Relaxed structures from a DFT study of Cd on Ge's site in GeSi (F-43m)

They can include metastable forms and reference structures, such as a clean host or a free molecule. Learned potentials proposed many of the starting structures, and made any amorphous part.

A periodic cell (CdGe26Si27, charge -2), relaxed in r2SCAN:
54
Lattice="-8.3202 0 8.3202 0 8.3202 8.3202 -8.3202 8.3202 0" pbc="T T T"
Si -6.938 6.944 4.131
Si -9.711 9.719 4.147
Si -4.161 4.178 4.158
Ge -5.554 5.565 5.549
Ge -8.323 8.319 5.538
Ge -2.766 2.786 5.553
Si -6.927 4.145 6.927
Si -9.708 6.929 6.931
Si -4.134 6.941 6.936
Si -12.492 9.719 6.928
Si -6.928 9.712 6.929
Si -9.7 12.515 6.939
Ge -8.319 5.529 8.321
Ge -11.101 8.318 8.316
Ge -5.538 8.318 8.324
Ge -8.32 11.097 8.32
Cd -8.319 16.614 8.328
Ge -13.866 11.087 8.354
Ge -11.091 13.866 8.36
Si -9.713 4.144 9.713
Si -12.508 6.943 9.702
Si -6.93 6.929 9.71
Si -15.252 9.723 9.708
Si -9.71 9.711 9.712
Si -4.146 9.719 9.712
Si -12.482 12.473 9.688
Si -6.941 12.518 9.698
Si -9.74 15.251 9.738
Ge -11.089 5.564 11.087
Ge -8.316 8.317 11.103
Ge -13.88 8.362 11.08
Ge -16.605 11.086 11.093
Ge -11.102 11.092 11.109
Ge -5.556 11.106 11.083
Ge -13.863 13.845 11.098
Ge -8.361 13.871 11.088
Ge -11.108 16.611 11.11
Si -9.703 6.941 12.507
Si -12.477 9.677 12.482
Si -6.928 9.719 12.493
Si -15.274 12.475 12.478
Si -9.68 12.473 12.487
Si -12.48 15.258 12.484
Ge -11.079 8.36 13.882
Ge -13.853 11.092 13.856
Ge -8.354 11.081 13.872
Ge -11.095 13.842 13.866
Ge -16.601 13.869 13.871
Ge -13.855 16.612 13.855
Si -15.227 15.253 15.226
Si -9.701 9.713 15.258
Si -12.474 12.472 15.278
Ge -11.089 11.082 16.605
Ge -13.871 13.87 16.598

A periodic cell (CdGe26Si27, atomic moments summing to 1 μB), relaxed in r2SCAN:
54
Lattice="-8.3202 0 8.3202 0 8.3202 8.3202 -8.3202 8.3202 0" pbc="T T T"
Ge -2.792 0.029 2.792
Ge -5.548 2.78 2.771
Ge -8.313 5.543 2.793
Ge -5.515 8.321 2.805
Si -4.16 4.166 4.16
Si -6.925 6.939 4.17
Si -9.699 9.717 4.172
Ge -5.53 0.03 5.528
Ge -5.547 11.094 5.548
Ge -2.769 2.787 5.55
Ge -11.091 5.546 5.55
Ge -5.553 5.534 5.555
Ge -8.319 8.318 5.551
Si -6.945 4.143 6.934
Si -9.703 6.935 6.937
Si -4.167 6.943 6.924
Si -12.469 9.717 6.94
Si -6.934 9.712 6.935
Si -9.701 12.492 6.939
Cd -8.325 0.034 8.316
Ge -13.851 5.543 8.328
Ge -8.321 5.538 8.32
Ge -2.783 5.554 8.312
Ge -11.09 8.318 8.322
Ge -5.55 8.319 8.319
Ge -13.862 11.093 8.328
Ge -8.319 11.097 8.322
Si -9.704 4.142 9.697
Si -12.471 6.938 9.715
Si -6.938 6.936 9.703
Si -9.706 9.712 9.706
Si -4.166 9.719 9.695
Si -12.481 12.48 9.71
Si -6.935 12.49 9.706
Si -15.167 9.723 9.796
Si -9.777 15.183 9.799
Ge -11.085 5.534 11.088
Ge -5.551 5.548 11.09
Ge -8.321 8.319 11.091
Ge -16.627 11.093 11.1
Ge -11.093 11.094 11.094
Si -9.716 6.944 12.474
Si -12.479 9.712 12.482
Si -6.946 9.72 12.473
Si -15.251 12.481 12.481
Si -9.707 12.481 12.481
Si -12.48 15.246 12.481
Ge -11.119 8.332 13.841
Ge -8.327 5.553 13.855
Ge -8.349 11.094 13.858
Si -9.778 9.722 15.177
Si -15.165 15.183 15.18
Si -12.477 12.48 15.254
Ge -11.1 11.092 16.614

A periodic cell (CdGe26Si27, charge +2), relaxed in r2SCAN:
54
Lattice="-8.3202 0 8.3202 0 8.3202 8.3202 -8.3202 8.3202 0" pbc="T T T"
Ge -5.538 5.555 0.022
Ge -2.812 0.066 2.79
Ge -0.011 2.758 2.766
Ge -2.774 5.504 2.759
Ge -8.3 5.555 2.783
Ge -5.495 8.28 2.825
Si -4.172 4.14 4.149
Si -6.931 6.924 4.188
Si -9.701 9.704 4.184
Ge -5.534 0.066 5.508
Ge -2.777 2.786 5.544
Ge -5.564 5.503 5.546
Ge -0.041 5.566 5.524
Ge -2.829 8.292 5.495
Ge -5.562 11.095 5.549
Ge -11.091 5.551 5.551
Ge -8.322 8.312 5.554
Si -6.965 4.126 6.929
Si -9.704 6.928 6.937
Si -4.208 6.93 6.91
Si -12.459 9.702 6.939
Si -6.948 9.709 6.931
Si -9.708 12.479 6.933
Cd -8.331 0.062 8.304
Ge -5.561 2.756 8.302
Ge -8.332 5.527 8.31
Ge -2.795 5.568 8.276
Ge -11.087 8.313 8.319
Ge -5.574 8.313 8.307
Ge -8.329 11.1 8.313
Ge -2.784 11.077 8.302
Si -9.706 4.126 9.682
Si -12.452 6.923 9.71
Si -6.959 6.926 9.684
Si -9.711 9.709 9.692
Si -4.197 9.707 9.677
Si -12.496 12.465 9.715
Si -6.948 12.48 9.692
Si -15.13 9.687 9.84
Si -9.823 15.156 9.828
Ge -5.572 5.554 11.071
Ge -8.336 8.314 11.069
Ge -11.093 11.096 11.078
Ge -5.565 11.101 11.077
Si -9.731 6.93 12.436
Si -6.966 9.71 12.444
Si -12.483 9.722 12.478
Si -15.248 12.468 12.471
Si -9.724 12.472 12.474
Si -12.489 15.213 12.473
Ge -8.351 11.08 13.852
Si -9.823 9.687 15.132
Si -15.137 15.155 15.136
Si -12.479 12.466 15.237

A periodic cell (CdGe26Si27, charge -1, atomic moments summing to 0.5 μB), relaxed in r2SCAN:
54
Lattice="-8.3202 0 8.3202 0 8.3202 8.3202 -8.3202 8.3202 0" pbc="T T T"
Ge -5.544 2.77 2.776
Ge -11.08 8.32 2.762
Si -6.93 6.946 4.145
Si -4.16 4.174 4.159
Si -9.696 9.717 4.151
Ge -2.778 2.77 5.543
Ge -11.092 5.547 5.548
Ge -5.551 5.559 5.549
Ge -8.318 8.321 5.544
Si -6.931 4.154 6.932
Si -9.705 6.939 6.936
Si -4.146 6.945 6.929
Si -12.491 9.716 6.944
Si -6.929 9.713 6.931
Si -9.71 12.48 6.93
Cd -8.317 0.018 8.324
Ge -8.32 5.542 8.32
Ge -11.097 8.321 8.322
Ge -5.543 8.32 8.319
Ge -13.863 11.105 8.35
Ge -8.32 11.094 8.321
Ge -11.108 13.849 8.326
Si -9.708 4.155 9.709
Si -12.496 6.947 9.71
Si -6.934 6.938 9.705
Si -15.225 9.741 9.741
Si -9.711 9.714 9.712
Si -4.149 9.716 9.697
Si -12.485 12.477 9.704
Si -6.931 12.483 9.709
Si -9.737 15.164 9.739
Ge -5.547 5.548 11.093
Ge -11.092 5.559 11.088
Ge -8.321 8.32 11.097
Ge -13.867 8.358 11.095
Ge -16.611 11.108 11.1
Ge -11.099 11.096 11.106
Ge -8.328 13.851 11.108
Si -9.711 6.945 12.493
Si -12.478 9.688 12.483
Si -6.943 9.717 12.49
Si -15.256 12.478 12.476
Si -9.698 12.478 12.489
Si -12.479 15.259 12.481
Ge -5.56 8.319 13.879
Ge -11.092 8.356 13.867
Ge -13.855 11.095 13.861
Ge -8.349 11.102 13.865
Ge -16.634 13.848 13.851
Si -9.732 9.735 15.225
Si -15.226 15.164 15.22
Si -12.471 12.478 15.262
Ge -11.094 11.102 16.611
Ge -13.855 13.851 16.632

A periodic cell (CdGe26Si27, charge +1, atomic moments summing to 0.5 μB), relaxed in r2SCAN:
54
Lattice="-8.3202 0 8.3202 0 8.3202 8.3202 -8.3202 8.3202 0" pbc="T T T"
Ge -5.525 5.543 0.023
Ge -2.776 0.049 2.775
Ge -5.545 2.775 2.775
Ge -8.298 5.541 2.798
Ge -2.767 5.535 2.771
Ge -5.512 8.322 2.808
Si -4.16 4.158 4.159
Si -6.922 6.938 4.176
Si -9.692 9.712 4.174
Ge -5.548 0.049 5.543
Ge -2.774 2.78 5.546
Ge -0.021 5.552 5.53
Ge -5.548 5.536 5.553
Ge -11.085 5.563 5.555
Ge -8.314 8.322 5.553
Si -6.946 4.146 6.933
Si -9.699 6.94 6.942
Si -4.171 6.944 6.921
Si -12.468 9.711 6.947
Si -6.934 9.712 6.936
Si -9.706 12.474 6.934
Cd -8.324 0.052 8.317
Ge -5.544 2.782 8.323
Ge -8.32 5.544 8.319
Ge -2.787 5.554 8.298
Ge -11.088 8.322 8.326
Ge -5.551 8.322 8.315
Ge -8.319 11.1 8.321
Si -9.703 4.146 9.696
Si -12.465 6.938 9.718
Si -6.944 6.942 9.696
Si -9.705 9.712 9.705
Si -4.167 9.715 9.687
Si -12.487 12.475 9.718
Si -6.931 12.472 9.709
Si -15.162 9.722 9.806
Si -9.778 15.138 9.802
Ge -5.558 5.564 11.082
Ge -8.325 8.323 11.089
Ge -16.632 11.105 11.1
Ge -11.091 11.101 11.092
Si -9.719 6.944 12.468
Si -12.478 9.711 12.482
Si -6.954 9.717 12.472
Si -15.243 12.477 12.476
Si -9.714 12.479 12.485
Si -12.481 15.234 12.48
Ge -11.12 8.335 13.84
Ge -13.868 11.101 13.869
Ge -8.347 11.105 13.859
Si -9.781 9.721 15.174
Si -12.472 12.477 15.246
Si -15.163 15.138 15.178
Ge -11.1 11.103 16.618

A periodic cell (CdGe63Si64, atomic moments summing to 1 μB), relaxed in r2SCAN:
128
Lattice="-11.0936 0 11.0936 0 11.0936 11.0936 -11.0936 11.0936 0" pbc="T T T"
Ge -2.789 0.015 2.788
Ge -5.548 2.775 2.771
Ge -8.321 5.549 2.772
Ge -11.089 8.314 2.794
Si -4.16 4.161 4.158
Si -6.934 6.936 4.16
Si -9.698 9.711 4.17
Si -12.474 12.485 4.166
Ge -5.547 0.011 5.546
Ge -2.773 2.777 5.549
Ge -5.547 5.548 5.546
Ge -13.866 8.324 5.548
Ge -8.32 13.868 5.547
Ge -8.319 8.317 5.554
Ge -11.091 11.094 5.55
Si -6.935 4.162 6.933
Si -9.708 6.928 6.935
Si -4.161 6.937 6.932
Si -12.478 9.71 6.935
Si -6.931 9.711 6.932
Si -15.252 12.483 6.935
Si -9.707 12.485 6.936
Si -12.48 15.261 6.933
Ge -8.306 0.016 8.303
Ge -5.545 2.777 8.32
Ge -13.867 5.546 8.32
Ge -8.328 5.536 8.326
Ge -2.773 5.551 8.32
Ge -16.639 8.324 8.321
Ge -11.093 8.318 8.319
Ge -5.551 8.319 8.32
Ge -13.867 11.094 8.32
Ge -8.321 11.093 8.32
Ge -11.095 13.872 8.32
Ge -5.548 13.869 8.319
Si -9.72 4.142 9.71
Si -12.48 6.935 9.707
Si -6.938 6.93 9.706
Si -15.252 9.71 9.709
Si -9.708 9.707 9.707
Si -4.166 9.717 9.697
Si -18.022 12.484 9.713
Si -12.481 12.484 9.706
Si -6.938 12.485 9.706
Si -15.254 15.26 9.707
Si -9.707 15.259 9.706
Si -12.478 18.032 9.708
Cd -11.102 0.049 11.086
Ge -16.641 5.548 11.09
Ge -11.095 5.543 11.092
Ge -5.547 5.549 11.094
Ge -19.396 8.316 11.099
Ge -13.868 8.319 11.094
Ge -8.321 8.318 11.092
Ge -2.781 8.326 11.088
Ge -16.637 11.094 11.096
Ge -11.095 11.095 11.092
Ge -5.551 11.095 11.09
Ge -19.409 13.867 11.107
Ge -13.867 13.872 11.092
Ge -8.321 13.872 11.095
Ge -11.093 16.644 11.094
Si -12.476 4.141 12.467
Si -15.252 6.929 12.479
Si -9.711 6.934 12.476
Si -18.018 9.712 12.488
Si -12.481 9.708 12.479
Si -6.937 9.711 12.476
Si -15.251 12.485 12.48
Si -9.708 12.484 12.479
Si -4.162 12.487 12.468
Si -18.022 15.259 12.482
Si -12.481 15.259 12.48
Si -6.932 15.26 12.479
Si -15.261 18.026 12.479
Si -9.708 18.032 12.48
Si -20.712 12.494 12.572
Si -12.542 20.737 12.562
Ge -13.86 5.535 13.859
Ge -8.324 5.547 13.864
Ge -16.634 8.318 13.868
Ge -11.095 8.318 13.865
Ge -5.55 8.325 13.863
Ge -19.367 11.098 13.914
Ge -13.867 11.093 13.866
Ge -8.322 11.094 13.865
Ge -22.172 13.868 13.874
Ge -16.64 13.868 13.867
Ge -11.093 13.872 13.865
Ge -13.866 16.649 13.866
Si -12.481 6.93 15.249
Si -9.711 9.711 15.249
Si -12.481 12.485 15.249
Si -6.936 12.483 15.25
Si -15.255 9.711 15.255
Si -18.002 12.484 15.278
Si -20.8 15.261 15.26
Si -15.253 15.258 15.253
Si -9.708 15.26 15.254
Si -18.031 18.029 15.25
Si -12.478 18.021 15.266
Si -15.263 20.798 15.262
Ge -11.093 5.549 16.64
Ge -13.867 8.319 16.635
Ge -8.324 8.325 16.637
Ge -16.641 11.098 16.64
Ge -11.097 11.095 16.636
Ge -13.868 13.869 16.639
Ge -8.323 13.869 16.638
Ge -16.642 16.646 16.638
Ge -11.097 16.642 16.64
Si -12.49 9.717 18.02
Si -15.28 12.484 18.001
Si -9.719 12.488 18.024
Si -18.029 15.258 18.028
Si -12.482 15.265 18.015
Si -20.802 18.026 18.018
Si -15.252 18.028 18.028
Si -18.019 20.798 18.017
Ge -11.098 8.325 19.403
Ge -13.913 11.109 19.367
Ge -11.123 13.874 19.398
Ge -19.415 16.649 19.414
Si -12.563 12.5 20.713
Si -20.722 20.737 20.734
Si -15.265 15.264 20.798
Si -18.015 18.022 20.801
Ge -13.88 13.872 22.158

A periodic cell (CdGe63Si64, charge -1, atomic moments summing to 0.5 μB), relaxed in r2SCAN:
128
Lattice="-11.0936 0 11.0936 0 11.0936 11.0936 -11.0936 11.0936 0" pbc="T T T"
Si -9.703 9.715 4.144
Si -12.466 12.485 4.144
Si -4.159 4.162 4.158
Si -6.935 6.938 4.159
Ge -5.547 -0.002 5.547
Ge -2.77 2.767 5.538
Ge -5.548 5.549 5.546
Ge -13.864 8.322 5.546
Ge -8.325 8.328 5.542
Ge -11.09 11.093 5.539
Si -6.936 4.162 6.934
Si -9.706 6.933 6.929
Si -4.16 6.937 6.933
Si -12.476 9.714 6.931
Si -6.928 9.71 6.927
Si -15.257 12.483 6.931
Si -9.707 12.482 6.93
Si -12.482 15.254 6.925
Ge -8.326 5.545 8.325
Ge -2.777 5.54 8.317
Ge -13.865 5.551 8.322
Ge -16.642 8.322 8.324
Ge -11.092 8.32 8.317
Ge -5.543 8.328 8.324
Ge -13.869 11.094 8.318
Ge -8.317 11.094 8.316
Ge -16.65 13.859 8.325
Ge -11.094 13.869 8.317
Ge -11.088 19.387 8.298
Si -9.71 4.146 9.709
Si -12.476 6.937 9.711
Si -6.93 6.934 9.705
Si -15.257 9.713 9.711
Si -9.705 9.709 9.705
Si -4.145 9.715 9.702
Si -18.046 12.484 9.722
Si -12.482 12.483 9.705
Si -6.93 12.482 9.706
Si -15.262 15.254 9.705
Si -9.707 15.256 9.706
Si -12.486 18.022 9.701
Cd -11.093 0.035 11.094
Ge -11.093 5.54 11.094
Ge -13.87 8.32 11.095
Ge -8.317 8.32 11.093
Ge -16.649 11.093 11.098
Ge -11.094 11.094 11.093
Ge -5.539 11.094 11.09
Ge -19.402 13.889 11.128
Ge -13.87 13.869 11.093
Ge -8.317 13.869 11.093
Ge -16.64 16.64 11.097
Ge -11.094 16.643 11.093
Ge -13.885 19.388 11.1
Si -12.478 4.147 12.478
Si -15.258 6.934 12.481
Si -9.711 6.937 12.476
Si -18.045 9.715 12.483
Si -12.483 9.709 12.482
Si -6.931 9.713 12.476
Si -20.759 12.524 12.527
Si -15.258 12.482 12.48
Si -9.706 12.483 12.481
Si -4.143 12.485 12.465
Si -18.018 15.269 12.477
Si -12.481 15.257 12.48
Si -6.927 15.255 12.481
Si -15.269 18.013 12.476
Si -9.703 18.024 12.484
Si -12.508 20.706 12.508
Ge -13.847 22.18 13.848
Ge -13.862 5.545 13.861
Ge -8.322 5.552 13.865
Ge -16.646 8.328 13.862
Ge -11.095 8.32 13.87
Ge -5.546 8.323 13.864
Ge -19.4 11.129 13.881
Ge -13.871 11.094 13.87
Ge -8.319 11.094 13.868
Ge -22.154 13.891 13.882
Ge -16.646 13.869 13.869
Ge -11.094 13.869 13.87
Ge -5.539 13.86 13.862
Ge -13.869 16.643 13.87
Ge -8.319 16.635 13.868
Ge -11.102 19.388 13.886
Si -15.248 20.803 15.248
Si -12.482 6.934 15.257
Si -15.261 9.71 15.259
Si -9.711 9.713 15.256
Si -18.016 12.473 15.265
Si -12.481 12.482 15.257
Si -6.931 12.482 15.255
Si -15.253 15.25 15.255
Si -20.804 15.27 15.263
Si -9.706 15.255 15.26
Si -18.029 18.03 15.251
Si -12.475 18.013 15.269
Ge -13.864 8.327 16.644
Ge -8.323 8.323 16.641
Ge -16.64 11.108 16.64
Ge -11.098 11.094 16.648
Ge -19.412 13.869 16.635
Ge -13.867 13.869 16.647
Ge -8.325 13.86 16.647
Ge -22.183 16.639 16.64
Ge -16.64 16.644 16.641
Ge -11.099 16.639 16.641
Si -12.485 9.715 18.041
Si -15.264 12.473 18.016
Si -9.721 12.485 18.043
Si -18.026 15.25 18.027
Si -12.476 15.27 18.018
Si -20.806 18.012 18.011
Si -15.251 18.03 18.03
Si -18.033 20.802 18.032
Ge -13.881 11.128 19.399
Ge -16.633 13.869 19.413
Ge -11.127 13.889 19.4
Ge -19.412 16.643 19.412
Ge -19.434 22.179 19.432
Si -12.522 12.522 20.754
Si -15.261 15.269 20.804
Si -18.013 18.013 20.806
Si -20.777 20.705 20.769
Ge -13.877 13.887 22.153
Ge -16.64 16.639 22.182
Ge -19.398 19.391 22.178

A periodic cell (CdGe63Si64, charge +1, atomic moments summing to 0.5 μB), relaxed in r2SCAN:
128
Lattice="-11.0936 0 11.0936 0 11.0936 11.0936 -11.0936 11.0936 0" pbc="T T T"
Ge -5.548 5.55 0
Ge -8.303 8.312 0.017
Ge -2.769 0.03 2.769
Ge -5.546 2.774 2.772
Ge -8.316 5.541 2.777
Ge -2.769 5.539 2.769
Ge -11.078 8.309 2.796
Ge -5.539 8.315 2.777
Ge -8.273 11.096 2.822
Si -4.16 4.156 4.159
Si -6.933 6.931 4.161
Si -9.696 9.708 4.176
Si -12.466 12.483 4.169
Ge -5.548 0.016 5.546
Ge -8.322 2.775 5.546
Ge -2.774 2.776 5.549
Ge -11.095 5.55 5.545
Ge -5.547 5.548 5.547
Ge -0.001 5.549 5.547
Ge -13.863 8.33 5.548
Ge -2.775 8.316 5.541
Ge -8.316 8.314 5.556
Ge -11.088 11.094 5.555
Si -6.934 4.156 6.933
Si -9.709 6.926 6.936
Si -4.161 6.933 6.933
Si -12.477 9.708 6.939
Si -6.931 9.708 6.932
Si -15.251 12.477 6.937
Si -9.703 12.484 6.937
Si -12.479 15.253 6.932
Ge -8.327 0.031 8.324
Ge -5.545 2.776 8.32
Ge -8.325 5.539 8.324
Ge -2.777 5.544 8.317
Ge -13.867 5.551 8.32
Ge -16.64 8.33 8.325
Ge -11.091 8.32 8.321
Ge -5.552 8.317 8.319
Ge -0.015 8.321 8.307
Ge -13.865 11.094 8.323
Ge -8.319 11.094 8.32
Ge -11.093 13.872 8.321
Si -9.721 4.144 9.71
Si -12.48 6.936 9.707
Si -6.938 6.928 9.708
Si -15.249 9.709 9.71
Si -9.707 9.707 9.707
Si -4.169 9.716 9.695
Si -18.019 12.482 9.721
Si -12.48 12.483 9.707
Si -6.937 12.485 9.703
Si -15.255 15.253 9.708
Si -9.704 15.255 9.704
Si -12.48 18.015 9.705
Cd -11.102 0.062 11.086
Ge -11.095 5.549 11.093
Ge -5.546 5.549 11.091
Ge -13.867 8.321 11.096
Ge -8.321 8.321 11.092
Ge -2.781 8.324 11.077
Ge -16.633 11.094 11.099
Ge -11.094 11.096 11.093
Ge -5.553 11.096 11.088
Ge -19.412 13.871 11.105
Ge -13.866 13.872 11.094
Ge -8.321 13.872 11.094
Ge -11.093 16.64 11.094
Si -12.476 4.144 12.468
Si -15.251 6.927 12.478
Si -9.71 6.936 12.477
Si -18.013 9.709 12.491
Si -12.48 9.707 12.48
Si -6.938 9.71 12.475
Si -15.251 12.484 12.483
Si -9.708 12.483 12.479
Si -4.163 12.485 12.46
Si -18.023 15.258 12.485
Si -12.484 15.255 12.483
Si -6.93 15.253 12.478
Si -15.264 18.02 12.483
Si -9.704 18.013 12.484
Si -20.71 12.491 12.577
Si -12.535 20.705 12.559
Ge -8.323 5.553 13.863
Ge -11.096 8.321 13.866
Ge -5.549 8.331 13.861
Ge -13.868 11.094 13.867
Ge -8.323 11.094 13.864
Ge -22.174 13.874 13.874
Ge -16.642 13.871 13.867
Ge -11.094 13.872 13.866
Ge -13.867 16.652 13.867
Si -12.479 6.928 15.249
Si -9.712 9.71 15.248
Si -12.484 12.485 15.249
Si -6.937 12.478 15.249
Si -15.255 9.708 15.256
Si -18.001 12.48 15.279
Si -20.796 15.26 15.26
Si -15.255 15.255 15.254
Si -9.709 15.253 15.256
Si -18.03 18.029 15.25
Si -12.482 18.015 15.27
Si -15.254 20.791 15.254
Ge -8.326 8.331 16.638
Ge -16.64 11.099 16.641
Ge -11.099 11.096 16.633
Ge -19.413 13.871 16.639
Ge -13.87 13.872 16.641
Ge -16.641 16.654 16.639
Si -12.493 9.715 18.016
Si -15.279 12.48 18.001
Si -9.727 12.487 18.022
Si -18.026 15.255 18.025
Si -12.484 15.266 18.013
Si -20.798 18.019 18.014
Si -15.251 18.029 18.029
Si -18.028 20.791 18.027
Ge -13.912 11.109 19.368
Ge -16.64 13.872 19.411
Ge -11.123 13.883 19.397
Ge -19.414 16.652 19.414
Si -12.561 12.5 20.712
Si -20.727 20.705 20.74
Si -15.264 15.264 20.796
Si -18.013 18.016 20.799
Ge -13.88 13.88 22.159

A periodic cell (CdGe63Si64, charge -2), relaxed in r2SCAN:
128
Lattice="-11.0936 0 11.0936 0 11.0936 11.0936 -11.0936 11.0936 0" pbc="T T T"
Cd -0.002 0.001 0.001
Si -9.71 9.711 4.137
Si -12.477 12.479 4.136
Si -4.159 4.16 4.157
Si -6.936 6.937 4.157
Ge -5.547 5.549 5.546
Ge -8.329 8.33 5.539
Ge -11.094 11.097 5.535
Ge -13.86 13.861 5.539
Si -6.936 4.16 6.934
Si -9.704 6.932 6.93
Si -4.159 6.937 6.934
Si -12.48 9.709 6.926
Si -6.931 9.705 6.93
Si -15.258 12.484 6.928
Si -9.708 12.481 6.928
Si -12.484 15.259 6.928
Ge -8.329 5.542 8.327
Ge -11.095 8.32 8.317
Ge -5.541 8.329 8.327
Ge -13.87 11.094 8.317
Ge -8.319 11.096 8.317
Ge -16.648 13.861 8.326
Ge -11.094 13.872 8.317
Ge -13.86 16.649 8.327
Si -9.71 4.139 9.709
Si -12.48 6.929 9.707
Si -6.931 6.932 9.703
Si -15.26 9.709 9.707
Si -9.706 9.706 9.704
Si -4.139 9.711 9.708
Si -18.049 12.479 9.709
Si -12.483 12.484 9.703
Si -6.929 12.481 9.707
Si -15.258 15.259 9.703
Si -9.708 15.26 9.707
Si -12.478 18.051 9.709
Ge -11.095 5.537 11.093
Ge -5.548 5.55 11.099
Ge -13.87 8.319 11.092
Ge -8.319 8.32 11.094
Ge -16.652 11.096 11.094
Ge -11.095 11.096 11.093
Ge -5.537 11.096 11.092
Ge -19.408 13.876 11.127
Ge -13.87 13.872 11.093
Ge -8.319 13.872 11.093
Ge -11.094 16.654 11.093
Ge -13.875 19.41 11.127
Si -12.478 4.138 12.476
Si -15.257 6.931 12.482
Si -9.708 6.929 12.479
Si -18.049 9.711 12.477
Si -12.483 9.706 12.481
Si -6.928 9.709 12.479
Si -20.771 12.509 12.507
Si -15.259 12.481 12.479
Si -9.705 12.483 12.481
Si -4.138 12.478 12.475
Si -18.018 15.264 12.469
Si -12.479 15.26 12.478
Si -6.93 15.258 12.483
Si -15.263 18.019 12.468
Si -9.71 18.051 12.477
Si -12.509 20.771 12.508
Ge -13.86 5.541 13.858
Ge -16.648 8.329 13.858
Ge -11.093 8.32 13.869
Ge -19.407 11.131 13.874
Ge -13.87 11.096 13.869
Ge -8.318 11.094 13.869
Ge -22.152 13.875 13.871
Ge -16.646 13.871 13.868
Ge -11.094 13.871 13.869
Ge -5.54 13.86 13.859
Ge -19.412 16.637 13.869
Ge -13.869 16.648 13.868
Ge -8.329 16.649 13.858
Ge -16.636 19.414 13.868
Ge -11.129 19.409 13.874
Ge -13.873 22.155 13.871
Si -15.251 15.253 15.249
Si -12.484 6.931 15.255
Si -15.257 9.704 15.255
Si -9.708 9.709 15.259
Si -18.018 12.471 15.262
Si -12.48 12.481 15.258
Si -6.93 12.484 15.256
Si -20.812 15.263 15.261
Si -9.703 15.258 15.256
Si -18.029 18.03 15.252
Si -12.469 18.019 15.262
Si -15.262 20.813 15.26
Ge -13.86 8.329 16.646
Ge -16.642 11.1 16.639
Ge -19.413 13.871 16.635
Ge -13.87 13.871 16.644
Ge -8.328 13.861 16.646
Ge -22.181 16.643 16.639
Ge -16.641 16.641 16.64
Ge -11.1 16.642 16.64
Ge -19.413 19.414 16.646
Ge -13.87 19.414 16.634
Ge -16.641 22.18 16.64
Ge -11.095 11.096 16.651
Si -12.479 9.711 18.048
Si -15.264 12.471 18.016
Si -9.71 12.479 18.047
Si -18.031 15.254 18.029
Si -12.47 15.264 18.017
Si -20.813 18.021 18.019
Si -15.254 18.031 18.028
Si -18.02 20.814 18.019
Ge -13.876 11.131 19.405
Ge -16.637 13.871 19.411
Ge -11.129 13.876 19.406
Ge -19.414 16.648 19.412
Ge -13.871 16.638 19.41
Ge -22.154 19.411 19.407
Ge -16.647 19.415 19.412
Ge -19.41 22.156 19.408
Si -12.509 12.509 20.769
Si -15.263 15.264 20.81
Si -18.02 18.021 20.811
Si -20.774 20.774 20.772
Ge -13.873 13.874 22.15
Ge -16.641 16.643 22.18
Ge -19.409 19.411 22.152
